Relaxed structures from a DFT study of interstitial As in ZrO2 (P42/nmc)

They can include metastable forms and reference structures, such as a clean host or a free molecule. Learned potentials proposed many of the starting structures, and made any amorphous part.

A periodic cell (1 As, 40 O and 20 Zr atoms, net moment 1 μB), relaxed in DD-RSH-CAM:
61
Lattice="3.6008 7.2017 -5.2272 3.6008 7.2017 5.2272 7.2017 -3.6008 -5.2272" pbc="T T T"
O 9.861 2.763 -8.178
O 8.177 4.73 -7.56
Zr 10.021 4.499 -6.589
Zr 6.451 4.393 -6.463
O 6.46 6.266 -5.725
O 10.089 2.69 -5.632
O 13.361 9.846 -5.567
O 9.808 6.24 -5.425
O 6.335 2.682 -5.304
O 4.459 4.478 -5.133
O 8.205 4.272 -5.046
O 8.143 0.9 -4.911
O 11.385 8.132 -4.778
O 8.147 8.125 -4.492
Zr 8.204 -1.043 -4.079
Zr 11.763 9.989 -4.071
Zr 8.165 5.945 -3.993
Zr 4.375 6.221 -4.038
Zr 4.498 2.788 -3.925
Zr 11.633 6.334 -3.882
Zr 4.672 -0.857 -3.754
Zr 8.013 2.583 -3.758
Zr 8.397 10.089 -3.747
As 6.534 7.923 -3.563
O 6.17 5.501 -3.29
O 6.343 10.369 -3.091
O 9.957 2.579 -3.009
O 6.515 -0.87 -2.816
O 6.184 2.636 -2.775
O 10.194 10.007 -2.756
O 9.716 6.377 -2.744
O 4.282 4.35 -2.422
O 8.105 4.36 -2.389
O 4.612 8.023 -2.405
O 8.354 11.808 -2.443
O 11.733 7.914 -2.275
O 8.09 1.139 -2.167
O 4.553 0.734 -2.117
O 8.229 8.878 -1.9
Zr 2.584 0.829 -1.57
Zr 6.463 11.756 -1.511
Zr 6.157 4.48 -1.431
Zr 9.829 4.6 -1.273
Zr 6.373 0.906 -1.189
Zr 2.653 4.462 -1.232
Zr 9.975 8.142 -1.238
Zr 6.38 8.239 -1.009
O 6.139 6.291 -0.581
O 2.505 2.589 -0.47
O 6.072 10.111 -0.303
O 6.26 2.755 -0.184
O 9.89 6.38 -0.173
O 0.609 0.788 0.108
O 4.476 4.457 0.188
O 8.11 4.608 0.248
O 4.49 8.17 0.207
O 7.986 8.115 0.434
Zr 4.486 6.312 1.135
O 6.297 6.566 2.051
O 6.288 9.633 2.171
O 4.322 8.15 2.774

A periodic cell (1 As, 40 O and 20 Zr atoms, charge -1), relaxed in DD-RSH-CAM:
61
Lattice="3.6008 7.2017 -5.2272 3.6008 7.2017 5.2272 7.2017 -3.6008 -5.2272" pbc="T T T"
O 9.942 2.554 -8.214
O 8.347 4.554 -7.615
Zr 6.502 4.529 -6.677
Zr 10.04 4.333 -6.455
O 8.031 -1.597 -5.732
O 9.816 6.236 -5.693
O 9.982 2.563 -5.562
O 6.185 2.771 -5.483
O 6.207 6.268 -5.372
O 8.042 1.008 -5.076
O 8.102 4.448 -5.041
O 11.598 7.969 -4.991
O 8.051 8.026 -4.917
O 4.244 4.442 -4.795
As 7.244 -2.71 -4.485
Zr 8.16 6.229 -4.008
Zr 11.757 6.26 -3.967
Zr 11.741 9.791 -4.038
Zr 8.08 2.754 -3.862
Zr 8.205 9.865 -3.913
Zr 8.313 -0.543 -3.834
Zr 4.493 2.622 -3.835
Zr 4.783 5.969 -3.667
O 6.346 -0.378 -3.108
O 9.937 2.769 -3.05
O 9.937 6.089 -3.076
O 6.293 2.647 -2.878
O 10.008 10.025 -2.851
O 2.633 2.725 -2.798
O 6.399 9.937 -2.782
O 6.528 6.238 -2.743
O 8.213 0.987 -2.373
O 8.049 4.362 -2.42
O 11.607 8.069 -2.41
O 8.189 8.216 -2.376
O 4.419 1.082 -2.239
O 4.536 4.476 -2.182
O 8.163 11.811 -2.194
O 4.633 7.84 -2.101
Zr 9.914 4.467 -1.611
Zr 6.31 0.856 -1.391
Zr 2.585 4.466 -1.399
Zr 6.452 8.071 -1.256
Zr 2.709 0.987 -1.196
Zr 9.87 8.169 -1.248
Zr 6.378 11.658 -1.233
Zr 6.35 4.458 -1.118
O 9.252 6.332 -0.654
O 9.444 2.619 -0.541
O 6.262 2.571 -0.253
O 2.998 2.852 -0.154
O 6.301 6.355 -0.194
O 6.216 9.831 -0.216
O 7.808 4.408 0.339
O 8.038 8.153 0.332
O 4.381 8.071 0.373
O 4.823 4.481 0.458
Zr 8.228 6.194 1.196
Zr 4.665 6.278 1.382
O 6.495 6.183 2.389
O 4.654 7.799 2.872

A periodic cell (1 As, 40 O and 20 Zr atoms, charge -3), relaxed in DD-RSH-CAM:
61
Lattice="3.6008 7.2017 -5.2272 3.6008 7.2017 5.2272 7.2017 -3.6008 -5.2272" pbc="T T T"
O 9.79 2.642 -8.097
O 8.156 4.637 -7.559
Zr 9.886 4.428 -6.518
Zr 6.38 4.464 -6.547
O 6.566 6.251 -5.738
O 13.336 9.869 -5.569
O 6.183 2.746 -5.474
O 9.988 2.668 -5.468
O 10.021 6.124 -5.445
O 8.023 1.073 -5.025
O 8.149 4.397 -4.979
O 4.45 4.597 -5.042
O 11.712 8.005 -4.965
O 7.438 -2.672 -4.723
O 8.864 8.061 -4.639
Zr 11.727 9.857 -4.084
Zr 8.118 -0.759 -4.042
Zr 4.479 2.812 -4.016
Zr 8.087 6.217 -3.986
Zr 4.435 6.344 -3.86
Zr 11.597 6.261 -3.864
As 6.34 8.178 -3.929
Zr 8.099 2.718 -3.772
Zr 8.254 9.919 -3.822
O 6.277 5.656 -3.1
O 6.215 2.728 -2.921
O 9.967 2.674 -2.929
O 6.427 -0.892 -2.8
O 9.815 6.259 -2.788
O 10.072 9.98 -2.835
O 4.329 4.374 -2.407
O 11.676 8.027 -2.433
O 8.279 11.788 -2.405
O 8.057 1.067 -2.323
O 8.118 4.334 -2.284
O 4.564 0.85 -2.118
O 4.466 7.647 -2.056
O 8.183 8.459 -2.035
Zr 2.669 0.901 -1.466
Zr 6.361 11.752 -1.453
Zr 6.203 4.436 -1.42
Zr 2.631 4.565 -1.34
Zr 9.981 8.177 -1.303
Zr 6.36 0.815 -1.181
Zr 9.843 4.576 -1.192
Zr 6.322 8.064 -1.155
O 2.191 2.774 -0.64
O 6.312 9.947 -0.507
O 6.304 6.199 -0.396
O 6.469 2.726 -0.306
O 9.805 6.478 -0.218
O 4.513 4.393 0.155
O 8.167 4.558 0.337
O 4.662 8.064 0.419
O 7.927 8.115 0.471
Zr 4.53 6.199 1.241
Zr 8.212 6.311 1.392
O 2.739 3.474 1.998
O 6.276 9.711 2.133
O 6.327 6.439 2.192
O 4.416 8.071 3.006

A periodic cell (1 As, 40 O and 20 Zr atoms, charge -1), relaxed in DD-RSH-CAM:
61
Lattice="3.6008 7.2017 -5.2272 3.6008 7.2017 5.2272 7.2017 -3.6008 -5.2272" pbc="T T T"
O 9.756 2.507 -7.912
Zr 11.752 6.384 -7.949
O 8.372 4.622 -7.686
Zr 6.538 4.536 -6.631
Zr 9.998 4.099 -6.351
O 10.393 6.24 -6.107
O 13.695 10.132 -5.394
O 7.991 1.262 -5.255
O 6.085 2.883 -5.32
As 7.891 -1.586 -5.147
O 8.377 4.335 -5.071
O 8.212 7.716 -5.138
O 6.231 5.581 -4.943
O 11.932 8.199 -4.903
O 5.461 7.81 -4.841
Zr 11.626 6.334 -4.168
Zr 8.096 9.716 -4.076
Zr 11.69 9.913 -3.916
Zr 7.993 2.671 -3.817
Zr 4.525 2.752 -3.786
Zr 4.481 6.153 -3.834
Zr 7.86 6.174 -3.786
O 6.277 -0.239 -3.273
O 9.833 5.914 -3.346
O 6.458 10.467 -3.183
O 9.824 2.712 -2.851
O 6.245 2.7 -2.728
O 9.961 10.002 -2.707
O 4.409 1.052 -2.484
O 6.242 6.28 -2.53
O 11.401 7.885 -2.466
O 8.01 8.164 -2.537
O 7.913 4.452 -2.432
O 4.453 7.943 -2.366
O 4.472 4.491 -2.268
O 8.08 1.153 -2.183
O 8.238 12.071 -1.995
Zr 9.804 4.538 -1.554
Zr 2.663 1 -1.488
Zr 6.081 0.921 -1.402
Zr 2.395 4.316 -1.371
Zr 6.348 7.888 -1.165
Zr 9.794 8.345 -1.234
Zr 6.391 11.917 -1.216
Zr 6.201 4.436 -1.12
O 5.827 9.863 -0.851
O 9.236 6.473 -0.754
O 3.435 2.733 -0.575
O 6.327 2.521 -0.15
O 3.085 5.942 -0.183
O 6.354 6.261 -0.029
O 8.036 4.417 0.206
O 7.867 8.309 0.198
O 4.53 7.969 0.273
O 7.489 11.59 0.511
O 5.037 4.397 0.653
Zr 8.162 6.271 1.198
Zr 4.551 6.193 1.46
O 6.129 9.855 2.23
O 6.509 6.312 2.553
O 4.491 7.835 2.843

A periodic cell (1 As, 40 O and 20 Zr atoms, charge -3), relaxed in DD-RSH-CAM:
61
Lattice="3.6008 7.2017 -5.2272 3.6008 7.2017 5.2272 7.2017 -3.6008 -5.2272" pbc="T T T"
O 10.037 4.132 -8.981
O 9.471 1.894 -8.208
O 8.034 4.505 -7.697
Zr 9.858 4.637 -6.615
Zr 6.432 4.276 -6.437
O 10.331 2.793 -5.972
O 6.963 6.202 -6.044
O 13.432 9.78 -5.562
O 6.293 2.526 -5.357
O 9.819 6.228 -5.337
O 6.447 -0.78 -5.195
O 4.68 4.595 -5.215
O 8.258 4.274 -5.034
O 8.473 8.203 -4.994
O 8.518 1.001 -4.772
O 11.397 8.065 -4.702
As 5.539 7.88 -4.26
Zr 7.951 6.395 -4.161
Zr 8.2 9.946 -4.051
Zr 11.719 10.122 -4.026
Zr 4.46 2.606 -3.904
Zr 4.072 5.897 -3.83
Zr 8.125 2.72 -3.722
Zr 11.413 6.312 -3.688
Zr 8.02 -0.658 -3.644
O 6.444 5.435 -3.286
O 10.116 2.483 -3.147
O 6.483 10.257 -2.989
O 6.319 2.634 -2.791
O 10.033 9.735 -2.755
O 9.56 6.213 -2.694
O 6.212 -0.607 -2.628
O 4.538 1.064 -2.466
O 4.402 4.3 -2.481
O 7.986 8.146 -2.465
O 8.488 11.753 -2.539
O 8.228 0.967 -2.169
O 8.313 4.022 -2.111
O 11.521 7.51 -1.926
O 4.474 8.932 -1.9
Zr 6.681 11.767 -1.576
Zr 2.727 0.888 -1.536
Zr 6.332 4.507 -1.475
Zr 9.695 8.038 -1.363
Zr 2.619 4.404 -1.27
Zr 6.265 8.341 -1.336
Zr 6.422 0.942 -1.118
Zr 9.872 4.585 -0.955
O 5.958 6.429 -0.839
O 3.122 2.649 -0.493
O 6.639 10.071 -0.368
O 6.47 2.821 -0.204
O 4.637 4.482 0.095
O 7.897 4.828 0.148
O 8.015 7.996 0.144
O 4.603 8.247 0.463
Zr 4.584 6.311 0.971
Zr 8.199 6.394 1.425
O 6.303 6.681 1.956
O 6.2 9.76 2.186
O 4.345 8.198 3.188

A periodic cell (40 O and 20 Zr atoms), relaxed in DD-RSH-CAM:
60
Lattice="3.6008 7.2017 -5.2272 3.6008 7.2017 5.2272 7.2017 -3.6008 -5.2272" pbc="T T T"
O 9.876 2.7 -8.133
O 8.073 4.502 -7.55
Zr 6.282 4.488 -6.519
Zr 9.878 4.495 -6.547
O 6.277 2.683 -5.522
O 9.885 2.699 -5.521
O 6.304 6.298 -5.525
O 9.873 6.289 -5.53
O 13.468 9.886 -5.518
O 8.088 0.893 -4.931
O 4.5 4.498 -4.924
O 8.072 4.486 -4.935
O 8.089 8.102 -4.934
O 11.665 8.089 -4.931
Zr 8.075 -0.915 -3.939
Zr 4.49 2.688 -3.925
Zr 8.085 2.69 -3.911
Zr 4.484 6.285 -3.904
Zr 8.08 6.295 -3.936
Zr 11.685 6.296 -3.903
Zr 8.077 9.896 -3.905
Zr 11.685 9.896 -3.933
O 6.287 -0.932 -2.919
O 2.695 2.676 -2.907
O 6.278 2.705 -2.905
O 9.893 2.68 -2.906
O 6.291 6.283 -2.911
O 9.875 6.319 -2.918
O 6.267 9.904 -2.905
O 9.892 9.88 -2.908
O 4.493 0.879 -2.32
O 8.075 0.908 -2.315
O 4.48 4.51 -2.311
O 8.09 4.477 -2.325
O 4.487 8.077 -2.318
O 8.075 8.117 -2.317
O 11.694 8.072 -2.318
O 8.088 11.676 -2.314
Zr 2.686 0.891 -1.314
Zr 6.29 0.898 -1.289
Zr 2.686 4.492 -1.291
Zr 6.288 4.494 -1.317
Zr 9.883 4.487 -1.295
Zr 6.279 8.097 -1.299
Zr 9.892 8.09 -1.324
Zr 6.279 11.689 -1.32
O 2.677 2.684 -0.29
O 6.288 2.702 -0.293
O 6.274 6.285 -0.298
O 9.898 6.294 -0.303
O 6.288 9.901 -0.297
O 0.87 0.881 0.299
O 4.46 4.493 0.303
O 8.089 4.498 0.288
O 4.496 8.102 0.3
O 8.074 8.089 0.297
Zr 4.481 6.299 1.298
Zr 8.078 6.298 1.316
O 6.275 6.31 2.318
O 4.474 8.108 2.913

A periodic cell (1 As, 40 O and 20 Zr atoms, charge -2, net moment 1 μB), relaxed in HSE06:
61
Lattice="3.6008 7.2017 -5.2272 3.6008 7.2017 5.2272 7.2017 -3.6008 -5.2272" pbc="T T T"
O 9.865 2.779 -8.143
O 8.167 4.793 -7.34
Zr 10.033 4.466 -6.625
Zr 6.35 4.568 -6.494
Zr 9.979 7.941 -6.347
O 13.245 9.876 -5.691
O 10.054 2.754 -5.554
O 6.004 6.378 -5.621
O 6.054 2.719 -5.532
O 9.93 6.037 -5.325
O 8.058 1.154 -5.075
O 4.36 4.647 -5.065
O 11.867 7.876 -5.099
O 7.495 -2.674 -4.764
O 7.852 4.51 -4.818
O 9.239 8.055 -4.379
As 6.63 8.268 -4.336
Zr 8.121 -0.785 -4.079
Zr 4.407 2.842 -4.139
Zr 11.806 9.748 -4.127
Zr 11.572 6.233 -3.863
Zr 4.607 6.426 -3.912
Zr 7.999 2.748 -3.77
Zr 8.432 9.996 -3.846
Zr 4.634 -0.901 -3.704
Zr 8.231 6.267 -3.75
O 6.351 10.337 -3.223
O 9.88 2.462 -3.069
O 6.133 2.745 -2.913
O 6.33 6.007 -2.821
O 10.168 10.048 -2.764
O 6.478 -0.922 -2.734
O 9.946 6.241 -2.611
O 11.735 8.112 -2.574
O 4.326 4.469 -2.509
O 8.245 11.719 -2.467
O 8.005 1.005 -2.389
O 4.642 7.974 -2.251
O 8.098 4.387 -2.24
O 8.181 8.044 -2.05
O 4.561 0.695 -1.959
Zr 2.57 0.936 -1.626
Zr 6.324 11.711 -1.497
Zr 6.101 4.41 -1.445
Zr 2.633 4.602 -1.357
Zr 10.057 8.197 -1.359
Zr 9.79 4.653 -1.089
Zr 6.383 7.92 -1.107
O 1.907 2.804 -0.786
O 6.553 9.873 -0.599
O 6.498 2.746 -0.283
O 6.159 6.082 -0.25
O 9.808 6.557 -0.106
O 4.38 4.291 0.06
O 4.709 8.098 0.325
O 8.248 4.555 0.484
O 7.805 8.047 0.584
Zr 4.497 6.238 1.265
O 6.264 9.698 2.107
O 6.297 6.358 2.297
O 4.286 7.914 2.84

A periodic cell (1 As, 40 O and 20 Zr atoms, net moment 1 μB), relaxed in HSE06:
61
Lattice="3.6008 7.2017 -5.2272 3.6008 7.2017 5.2272 7.2017 -3.6008 -5.2272" pbc="T T T"
O 10.054 2.97 -8.43
O 8.162 4.593 -7.518
Zr 6.374 4.418 -6.594
Zr 9.941 4.456 -6.42
O 9.973 2.614 -5.658
O 9.676 6.285 -5.578
O 6.305 2.657 -5.5
O 6.388 6.126 -5.424
O 8.118 0.871 -5.008
O 4.456 4.423 -4.988
O 8.176 4.384 -4.944
O 11.472 7.982 -4.947
O 8.073 8.074 -4.938
O 5.101 8.014 -4.585
As 6.49 -2.631 -4.281
Zr 11.591 9.821 -4.084
Zr 8.184 6.231 -3.974
Zr 8.148 9.853 -3.958
Zr 4.475 2.609 -3.865
Zr 8.043 2.627 -3.926
Zr 4.794 6.063 -3.898
Zr 11.76 6.287 -3.874
Zr 8.218 -0.82 -3.74
O 6.282 -0.348 -2.987
O 9.897 2.764 -3.041
O 6.275 2.685 -2.888
O 9.938 6.269 -2.924
O 9.911 9.976 -2.892
O 2.682 2.773 -2.806
O 6.388 6.331 -2.761
O 6.462 9.941 -2.775
O 8.207 0.902 -2.357
O 7.998 4.504 -2.407
O 4.481 4.582 -2.363
O 8.198 8.107 -2.364
O 11.76 8.253 -2.392
O 4.411 1.022 -2.307
O 8.144 11.821 -2.333
O 4.543 8.469 -2.042
Zr 9.821 4.392 -1.571
Zr 6.303 0.874 -1.342
Zr 2.707 4.386 -1.259
Zr 6.425 8.138 -1.325
Zr 9.973 8.066 -1.306
Zr 6.383 11.609 -1.314
Zr 2.719 0.813 -1.163
Zr 6.271 4.567 -1.221
O 9.453 2.549 -0.54
O 9.889 6.256 -0.396
O 6.27 2.674 -0.282
O 2.747 2.709 -0.183
O 6.087 6.436 -0.249
O 6.25 9.862 -0.16
O 8.076 8.087 0.248
O 4.53 4.466 0.272
O 7.64 4.578 0.334
O 4.228 8.122 0.499
Zr 4.558 6.263 1.319
Zr 8.09 6.336 1.398
O 6.32 6.338 2.424
O 4.546 8.075 3.076

A periodic cell (1 As, 40 O and 20 Zr atoms, charge -2, net moment 1 μB), relaxed in DD-RSH-CAM:
61
Lattice="3.6008 7.2017 -5.2272 3.6008 7.2017 5.2272 7.2017 -3.6008 -5.2272" pbc="T T T"
O 9.866 2.781 -8.159
O 8.159 4.789 -7.346
Zr 10.027 4.467 -6.634
Zr 6.345 4.568 -6.496
Zr 9.972 7.946 -6.343
O 10.085 2.752 -5.579
O 6.027 6.372 -5.616
O 6.053 2.725 -5.53
O 9.955 6.039 -5.344
O 8.051 1.156 -5.068
O 11.852 7.888 -5.082
O 4.359 4.652 -5.05
O 7.499 -2.687 -4.778
O 7.869 4.499 -4.817
O 9.217 8.042 -4.401
As 6.631 8.269 -4.336
Zr 8.114 -0.79 -4.094
Zr 4.404 2.85 -4.135
Zr 11.807 9.761 -4.125
Zr 11.577 6.241 -3.869
Zr 4.617 6.426 -3.901
Zr 7.987 2.74 -3.761
Zr 8.225 6.256 -3.761
Zr 8.429 9.997 -3.836
Zr 4.625 -0.898 -3.709
O 6.334 10.339 -3.214
O 9.878 2.452 -3.087
O 6.13 2.756 -2.907
O 6.469 -0.927 -2.754
O 6.337 6 -2.819
O 10.164 10.038 -2.77
O 9.938 6.232 -2.634
O 11.734 8.114 -2.557
O 4.331 4.469 -2.487
O 8.238 11.715 -2.453
O 8 1.008 -2.377
O 8.1 4.381 -2.239
O 4.642 7.968 -2.242
O 4.561 0.68 -1.965
O 8.181 8.071 -2.048
Zr 2.571 0.932 -1.627
Zr 6.313 11.713 -1.501
Zr 6.107 4.41 -1.435
Zr 2.636 4.597 -1.358
Zr 10.051 8.202 -1.351
Zr 9.792 4.644 -1.096
Zr 6.386 7.932 -1.098
O 1.924 2.809 -0.78
O 6.545 9.885 -0.58
O 9.62 2.674 -0.48
O 6.496 2.745 -0.278
O 6.161 6.094 -0.26
O 9.815 6.547 -0.128
O 4.398 4.295 0.079
O 4.723 8.099 0.347
O 8.254 4.56 0.479
O 7.813 8.053 0.582
Zr 4.496 6.24 1.259
O 6.266 9.701 2.112
O 6.294 6.354 2.295
O 4.29 7.909 2.855

A periodic cell (1 As, 40 O and 20 Zr atoms, net moment 1 μB), relaxed in DD-RSH-CAM:
61
Lattice="3.6008 7.2017 -5.2272 3.6008 7.2017 5.2272 7.2017 -3.6008 -5.2272" pbc="T T T"
O 10.115 3.032 -8.471
O 8.179 4.555 -7.536
Zr 6.39 4.408 -6.615
Zr 9.949 4.454 -6.417
O 9.996 2.608 -5.681
O 9.682 6.288 -5.594
O 6.351 2.651 -5.526
O 6.403 6.108 -5.434
O 8.121 0.84 -5
O 4.474 4.411 -4.982
O 8.2 4.381 -4.95
O 11.476 8.005 -4.94
O 8.054 8.059 -4.909
O 5.09 7.983 -4.562
As 6.542 -2.626 -4.314
Zr 11.594 9.853 -4.094
Zr 8.186 6.22 -3.985
Zr 8.029 2.622 -3.936
Zr 4.826 6.05 -3.893
Zr 11.759 6.3 -3.885
Zr 8.149 9.837 -3.943
Zr 4.445 2.623 -3.829
Zr 8.255 -0.816 -3.7
O 9.898 2.773 -3.065
O 6.285 -0.331 -3.007
O 6.271 2.656 -2.906
O 9.938 6.279 -2.949
O 9.915 9.957 -2.907
O 2.669 2.766 -2.787
O 6.408 6.325 -2.764
O 6.478 9.949 -2.752
O 7.98 4.476 -2.419
O 4.476 4.562 -2.356
O 11.778 8.252 -2.383
O 8.221 0.898 -2.349
O 4.412 1.042 -2.262
O 8.189 8.138 -2.334
O 8.158 11.824 -2.328
O 4.548 8.497 -2.028
Zr 9.807 4.398 -1.599
Zr 6.319 0.878 -1.35
Zr 6.426 8.15 -1.285
Zr 9.974 8.072 -1.331
Zr 6.397 11.622 -1.301
Zr 2.722 0.803 -1.157
Zr 2.698 4.359 -1.232
Zr 6.27 4.563 -1.214
O 9.459 2.561 -0.551
O 9.665 6.291 -0.451
O 6.261 2.665 -0.289
O 6.051 6.42 -0.279
O 2.739 2.687 -0.159
O 6.233 9.9 -0.152
O 4.52 4.448 0.284
O 7.993 8.132 0.295
O 7.61 4.571 0.35
O 4.252 8.128 0.504
Zr 4.563 6.257 1.311
Zr 8.122 6.345 1.366
O 6.335 6.352 2.403
O 4.539 8.091 3.11
